Crystal record: VMoN2 (Amm2)

VMoN2 was built from WMoN2 (Amm2; itself made from WN by substitution) by replacing W by V.

Method
The geometry is from r2SCAN (500 eV cutoff) under symmetry constraints. Values from PBEsol follow a separate relaxation.

Computing times, on virtual CPUs of a shared AMD EPYC server
Method | k-points | One run
r2SCAN | 14×8×8 | 1.8 min on 1 CPU
PBEsol | 14×8×8 | 63 s on 1 CPU
r2SCAN+D3(BJ)+SOC | 14×8×8 | 1.8 min on 2 CPUs
HSE06 | 11×7×7 | 80 s on 4 CPUs
HISS | 11×7×7 | 84 s on 4 CPUs
One run is the wall time to compute the 8-atom cell from scratch, at fixed geometry with those k-points, plus any analysis of its bands, orbitals and charges, which differs between methods.

The resistivity is only the part that phonons cause in a perfect, ordered crystal, by the Boltzmann equation with harmonic phonons and no thermal expansion. In tests, half of 74 compounds measured 1.1 to 2 times r2SCAN's value, or 1.2 to 2.1 times PBEsol's, in part from their defects. A quarter measured more, carbides often several times as much, and a few about a third less than was computed. The mean over directions is the inverse of the mean conductivity, and is near a polycrystal's value.

Structure
data_VMoN2
_symmetry_space_group_name_H-M 'Amm2'
_symmetry_Int_Tables_number 38
_cell_length_a 2.806
_cell_length_b 5.461
_cell_length_c 9.71
_cell_angle_alpha 90
_cell_angle_beta 90
_cell_angle_gamma 90
loop_
_atom_site_label
_atom_site_fract_x
_atom_site_fract_y
_atom_site_fract_z
N1 0.5 0.2595 0.3333
N2 0 0.2476 0.0832
Mo1 0 0 0.2497
Mo2 0.5 0 0.501
V1 0 0 0.7508
V2 0.5 0 0.9987

Properties
Property | Method and value
Formation energy (eV/atom) | r2SCAN gives −0.913, PBEsol gives −0.972
Volume per atom (Å³) | r2SCAN gives 9.30, PBEsol gives 9.14
Resistivity from phonons at 300 K (mean over directions), in μΩ cm | r2SCAN gives 15.2, PBEsol gives 12.4
Bulk modulus (GPa) | PBEsol gives 371

It has no band gap in r2SCAN, and the states at the Fermi level are mainly V d and Mo d. It has none in HSE06 or HISS either.

Stability
At 0 K, r2SCAN finds no imaginary vibration in a supercell of 160 atoms.